Relaxed structures: BaAg2O2

In BaAg2O2, a fraction x of the Ag atoms was replaced by Cu. Every composition used one cell of 10 atoms with 4 of these sites, and the atoms and the lattice relaxed.

BaAg2O2 (I41/amd), relaxed in PBEsol+D3(BJ) (SIESTA):
{"group": "I4_1/amd", "origin": 2, "cell": {"a": 5.681, "c": 10.8}, "sites": [["Ag", "8c", 0, 0, 0], ["Ba", "4b", 0, 0.25, 0.375], ["O", "8e", 0, 0.25, 0.14]]}

Ba2CuAg3O4 (C2/m), relaxed in PBEsol (Quantum ESPRESSO):
{"group": "C2/m", "cell": {"a": 11.846, "b": 5.872, "c": 5.693, "beta": 117.06}, "sites": [["Ag", "2b", 0, 0.5, 0], ["Ag", "4e", 0.25, 0.25, 0], ["Ba", "4i", 0.1267, 0, 0.3806], ["Cu", "2d", 0, 0.5, 0.5], ["O", "4i", 0.1138, 0, 0.8716], ["O", "4i", 0.1258, 0.5, 0.4016]]}

Ba2CuAg3O4 (C2/m), relaxed in PBEsol+D3(BJ) (SIESTA):
{"group": "C2/m", "cell": {"a": 11.88, "b": 5.726, "c": 5.581, "beta": 116.79}, "sites": [["Ag", "2b", 0, 0.5, 0], ["Ag", "4e", 0.25, 0.25, 0], ["Ba", "4i", 0.1266, 0, 0.3823], ["Cu", "2d", 0, 0.5, 0.5], ["O", "4i", 0.1096, 0, 0.8703], ["O", "4i", 0.1298, 0.5, 0.4094]]}

BaCuAgO2 (C2/c), relaxed in r2SCAN (VASP):
{"group": "C2/c", "cell": {"a": 8.204, "b": 8.177, "c": 6.483, "beta": 126.52}, "sites": [["Ag", "4a", 0, 0, 0], ["Ba", "4e", 0, 0.3787, 0.25], ["Cu", "4c", 0.25, 0.25, 0], ["O", "8f", 0.2415, 0.3577, 0.7478]]}

BaCuAgO2 (C2/c), relaxed in PBEsol (Quantum ESPRESSO):
{"group": "C2/c", "cell": {"a": 8.124, "b": 8.102, "c": 6.446, "beta": 126.51}, "sites": [["Ag", "4a", 0, 0, 0], ["Ba", "4e", 0, 0.3791, 0.25], ["Cu", "4c", 0.25, 0.25, 0], ["O", "8f", 0.2408, 0.3583, 0.7476]]}

BaCuAgO2 (C2/c), relaxed in PBEsol+D3(BJ) (SIESTA):
{"group": "C2/c", "cell": {"a": 7.971, "b": 7.922, "c": 6.46, "beta": 126.36}, "sites": [["Ag", "4a", 0, 0, 0], ["Ba", "4e", 0, 0.3816, 0.25], ["Cu", "4c", 0.25, 0.25, 0], ["O", "8f", 0.2359, 0.3546, 0.7393]]}

Ba2Cu3AgO4 (C2/m), relaxed in PBEsol (Quantum ESPRESSO):
{"group": "C2/m", "cell": {"a": 11.527, "b": 5.634, "c": 5.796, "beta": 117.99}, "sites": [["Ag", "2c", 0, 0, 0.5], ["Ba", "4i", 0.1228, 0.5, 0.8759], ["Cu", "2a", 0, 0, 0], ["Cu", "4f", 0.25, 0.25, 0.5], ["O", "4i", 0.126, 0, 0.8985], ["O", "4i", 0.1358, 0.5, 0.3933]]}

Ba2Cu3AgO4 (C2/m), relaxed in PBEsol+D3(BJ) (SIESTA):
{"group": "C2/m", "cell": {"a": 11.557, "b": 5.533, "c": 5.66, "beta": 117.87}, "sites": [["Ag", "2c", 0, 0, 0.5], ["Ba", "4i", 0.1228, 0.5, 0.879], ["Cu", "2a", 0, 0, 0], ["Cu", "4f", 0.25, 0.25, 0.5], ["O", "4i", 0.1305, 0, 0.9077], ["O", "4i", 0.1315, 0.5, 0.3914]]}

BaCu2O2 (I41/amd), relaxed in PBEsol+D3(BJ) (SIESTA):
{"group": "I4_1/amd", "origin": 2, "cell": {"a": 5.569, "c": 10.024}, "sites": [["Ba", "4b", 0, 0.25, 0.375], ["Cu", "8c", 0, 0, 0], ["O", "8e", 0, 0.25, 0.1186]]}
